Computed properties of SnPb5Se8 (C2/m)

This crystal was built from Sn3Se4 (R-3m) by replacing 83.3% of the Sn by Pb in an ordered pattern.

Structure relaxed by rVV10 in a DFT program. Relaxed separately: r2SCAN+rVV10.

Computing times, on virtual CPUs of a shared AMD EPYC server
Method | k-points | One run
rVV10 | 11×7×11 | 96 s on 8 CPUs
r2SCAN+rVV10 | 11×7×11 | 63 s on 8 CPUs
One run is the wall time to compute the 14-atom cell from scratch, at fixed geometry with those k-points, plus any analysis of its bands, orbitals and charges, which differs between methods.

A machine-learned potential finds that this structure, once disturbed, distorts and gains at least 10 meV per atom. The k-mesh alone changes the proportions of a cell here by 2.4%, so axial ratios and single lattice constants are uncertain by about that much. The geometry comes from the rVV10 functional, which tends to make lattice constants too large, by up to about 3%.

The crystal is monoclinic, C2/m (No. 12), with a = 26.026 Å, b = 4.494 Å, c = 7.593 Å, β = 104.2°. Its sites are Se 4i (0.2049, 0, 0.140), 4i (0.2936, 0, 0.350), 4i (0.0674, 0, 0.712), 4i (0.5691, 0, 0.225); Pb 2a (0, 0, 0), 4i (0.3591, 0, 0.070), 4i (0.1436, 0, 0.432); Sn 2d (0, 1/2, 1/2). Sn has 6 Se at 3.05 to 3.07 Å; Pb has 6 Se at 3.01 to 3.25 Å.

Method | Formation energy (eV/atom) | Volume per atom (Å³)
rVV10 | −0.397 | 30.75
r2SCAN+rVV10 | −0.459 | 29.08

It has no band gap in rVV10.